Relaxed structures: ReO3

The amount of Nb in strained ReO3 was varied, by putting it in place of one Re atom in cells of 48, 24 and 16 atoms. In each cell the atoms and the lattice normal to the strained plane relaxed.

ReO3 (P6322), under +1.5% of biaxial strain in the (0001) plane, relaxed in PBEsol:
{"group": "P6_322", "cell": {"a": 4.92, "c": 4.398}, "sites": [["O", "6g", 0, 0.3779, 0.5], ["Re", "2d", "1/3", "2/3", 0.75]]}

Nb substituting for Re in ReO3 (P6322), under +1.5% of biaxial strain in the (0001) plane, 8.33% Nb, relaxed in PBEsol:
{"group": "P321", "cell": {"a": 8.522, "c": 8.855}, "sites": [["Nb", "1b", 0, 0, 0.5], ["O", "6g", 0.08, 0.2075, 0.1239], ["O", "6g", 0.0838, 0.2158, 0.6288], ["O", "6g", 0.1265, 0.5419, 0.1246], ["O", "6g", 0.1271, 0.5441, 0.6259], ["O", "6g", 0.2046, 0.4612, 0.3747], ["O", "6g", 0.2068, 0.4605, 0.8756], ["Re", "1a", 0, 0, 0], ["Re", "2d", "1/3", "2/3", 0.0026], ["Re", "2d", "1/3", "2/3", 0.499], ["Re", "6g", 0.0035, 0.3369, 0.7504]]}

Nb substituting for Re in ReO3 (P6322), under +1.5% of biaxial strain in the (0001) plane, 16.7% Nb, relaxed in PBEsol:
{"group": "R32", "cell": {"a": 8.522, "c": 13.382}, "sites": [["Nb", "3a", 0, 0, 0], ["O", "18f", 0.0758, 0.2061, 0.7489], ["O", "18f", 0.0822, 0.2149, 0.0862], ["O", "18f", 0.084, 0.2048, 0.4168], ["Re", "6c", 0, 0, 0.3285], ["Re", "9e", 0, 0.3226, 0.5]]}

Nb substituting for Re in ReO3 (P6322), under +1.5% of biaxial strain in the (0001) plane, 25% Nb, relaxed in PBEsol:
{"group": "P312", "cell": {"a": 4.92, "c": 8.956}, "sites": [["Nb", "1a", 0, 0, 0], ["O", "6l", 0.3328, 0.0469, 0.6227], ["O", "6l", 0.3434, 0.048, 0.1311], ["Re", "1b", 0, 0, 0.5], ["Re", "2i", "2/3", "1/3", 0.2506]]}
